Computed properties of HfZr4In (P4/mmm)

This crystal was derived from HfZr4Zn (P4/mmm) by replacing Zn by In.

Method
We optimised the atoms and lattice with plane-wave PBEsol in VASP, keeping the symmetry. For comparison we relaxed it with the machine-learned potential PET-OMat-S, r2SCAN (VASP) and rMS-RPBEl (VASP).

Computing times, on virtual CPUs of a shared Intel Xeon server
Method | k-points | One run
PBEsol (VASP) | 11×11×3 | 95 s on 1 CPU
r2SCAN (VASP) | 11×11×3 | 4.1 min on 2 CPUs
rMS-RPBEl (VASP) | 11×11×3 | 3.7 min on 4 CPUs
PET-OMat-S | n/a | under 1 s on 1 CPU
One run is the wall time to compute the 6-atom cell from scratch, at fixed geometry with those k-points, plus any analysis of its bands, orbitals and charges, which differs between methods.

rMS-RPBEl is a regularised meta-GGA “made simple”, meant for molecules on metals. The density of states is a broadened average over interpolated bands, and can be 20% or more from the value at the Fermi level itself.

Structure
The crystal is tetragonal (P4/mmm). Its primitive cell in extended XYZ format, in Å:
6
Lattice="0 0 3.119 -3.119 0 0 0 -13.5431 0" pbc="T T T"
In -1.56 -6.772 1.56
Zr 0 -4.507 0
Zr 0 -9.036 0
Zr -1.56 -2.202 1.56
Zr -1.56 -11.342 1.56
Hf 0 0 0

Properties
Property | PBEsol | PET-OMat-S | r2SCAN | rMS-RPBEl
Formation energy (eV/atom) | −0.108 | −0.084 | n/a | −0.111
Volume per atom (Å³) | 21.96 | 22.89 | 22.86 | 22.76
Bulk modulus (GPa) | 100 | 86 | 96 | n/a
Density of states at E_F (states/eV per atom) | 1.14 | n/a | 1.14 | 1.17
Shear modulus (GPa) | 33 | 30 | 37 | n/a
Debye temperature from elasticity (K) | 239 | 228 | 252 | n/a
Highest phonon at Γ (cm⁻¹) | 177 | 166 | n/a | n/a

It has no band gap in PBEsol, and the states at the Fermi level are mainly Zr d.

Stability
At 0 K, PBEsol finds no imaginary vibration at the zone centre.